NiAuCuIn (P4222)

NiAuCuIn was built from NiAuCuIn (F-43m) by rearranging the Ni and Cu atoms into a pattern of space group P4222.

r2SCAN: meta-GGA DFT (our DFT code), gave the structure
HSE06: hybrid DFT (our DFT code), at the r2SCAN geometry
PET-OMat-S: machine-learned potential, relaxed for itself

Computing times, on virtual CPUs of a shared AMD EPYC server
Method | k-points | One run
r2SCAN (our DFT code) | 5×5×5 | 2.2 min on 1 CPU
r2SCAN (VASP) | 5×5×5 | not given
r2SCAN-L (VASP) | 5×5×5 | not given
r2SCAN (our DFT code, second run) | 5×5×5 | 2.5 min on 2 CPUs
HSE06 (our DFT code) | 5×5×5 | 2.3 min on 8 CPUs
PET-OMat-S | n/a | under 1 s on 1 CPU
One run is the wall time to compute the 16-atom cell from scratch, at fixed geometry with those k-points, plus any analysis of its bands, orbitals and charges, which differs between methods.

A machine-learned potential finds that this structure, once disturbed, distorts and gains at least 12 meV per atom. The properties listed below are for a state with no moment on Ni. HSE06 tends to make a metal's bands too wide and its moments too large, so a GGA is often nearer to measurement. The density of states is a broadened average over interpolated bands, and can be 20% or more from the value at the Fermi level itself. The k-mesh alone can make changes of about 3% in the density of states, so its trend here is hardly resolved.

The crystal is tetragonal (P4222). Its primitive cell in POSCAR format:
NiAuCuIn
1.0
0 6.1963 0
6.1963 0 0
0 0 -6.1576
Ni Cu In Au
4 4 4 4
Direct
0 0 0
0 0.5 0.5
0.5 0.5 0.5
0 0.5 0
0.5 0 0.5
0.5 0.5 0
0.5 0 0
0 0 0.5
0.2432 0.2568 0.75
0.2432 0.7432 0.25
0.7568 0.2568 0.25
0.7568 0.7432 0.75
0.7482 0.7518 0.25
0.7482 0.2482 0.75
0.2518 0.7518 0.75
0.2518 0.2482 0.25

Method | Formation energy (eV/atom) | Volume per atom (Å³) | Density of states within 0.4 eV of E_F (states/eV per atom)
r2SCAN | −0.076 | 14.78 | 0.40
HSE06 | n/a | n/a | 0.28
PET-OMat-S | −0.073 | 15.23 | n/a

It has no band gap in r2SCAN. It has none in HSE06 either.

At 0 K, PBEsol in our DFT code finds it unstable, with imaginary vibration at the zone centre (down to 32i cm⁻¹). In r2SCAN another ordering, of space group P42/mmc, lies 3 meV/atom lower.